Trigonal Hf2Ti2Cu3 from first principles

This crystal was built from Ta4Cu3 (P6/mmm) by replacing 50% of the Ta by Ti in an ordered pattern, then replacing Ta by Hf.

Structure relaxed by r2SCAN in a DFT program. Relaxed separately: the hybrid HSE06, PBEsol and the machine-learned potential PET-MAD-S 1.6.

Computing times, on virtual CPUs of a shared AMD EPYC server
Method | k-points | One run
r2SCAN | 9×9×8 | 1.8 min on 1 CPU
PBEsol | 9×9×8 | 67 s on 1 CPU
r2SCAN+SOC | 9×9×8 | 3.1 min on 2 CPUs
HSE06 | 7×7×7 | 61 s on 8 CPUs
HISS | 7×7×7 | 63 s on 8 CPUs
PET-MAD-S 1.6 | n/a | under 1 s on 1 CPU
One run is the wall time to compute the 7-atom cell from scratch, at fixed geometry with those k-points, plus any analysis of its bands, orbitals and charges, which differs between methods.

HSE06 tends to make a metal's bands too wide and its moments too large, so a GGA is often nearer to measurement. The density of states is a broadened average over interpolated bands, and can be 20% or more from the value at the Fermi level itself.

The crystal is trigonal, P3m1 (No. 156), with a = 4.973 Å, c = 5.162 Å. Its sites are Cu 3d (0.5013, 0.0026, 0.496); Hf 1b (1/3, 2/3, 0.011), 1a (0, 0, 0.749); Ti 1c (2/3, 1/3, 0.011), 1a (0, 0, 0.239).

Formation energy (eV/atom): r2SCAN gives −0.050, HSE06 gives 0.046, PBEsol gives −0.073, PET-MAD-S 1.6 gives −0.067
Volume per atom (Å³): r2SCAN gives 15.79, HSE06 gives 16.17, PBEsol gives 15.41, PET-MAD-S 1.6 gives 15.81
Bulk modulus (GPa): PET-MAD-S 1.6 gives 116
Density of states at E_F (states/eV per atom): r2SCAN gives 1.17, HSE06 gives 0.96, PBEsol gives 1.24

It has no band gap in r2SCAN, and the states at the Fermi level are mainly Ti d and Hf d. It has none in HSE06 or HISS either.

At 0 K, PET-MAD-S 1.6 finds no imaginary vibration in a supercell of 56 atoms.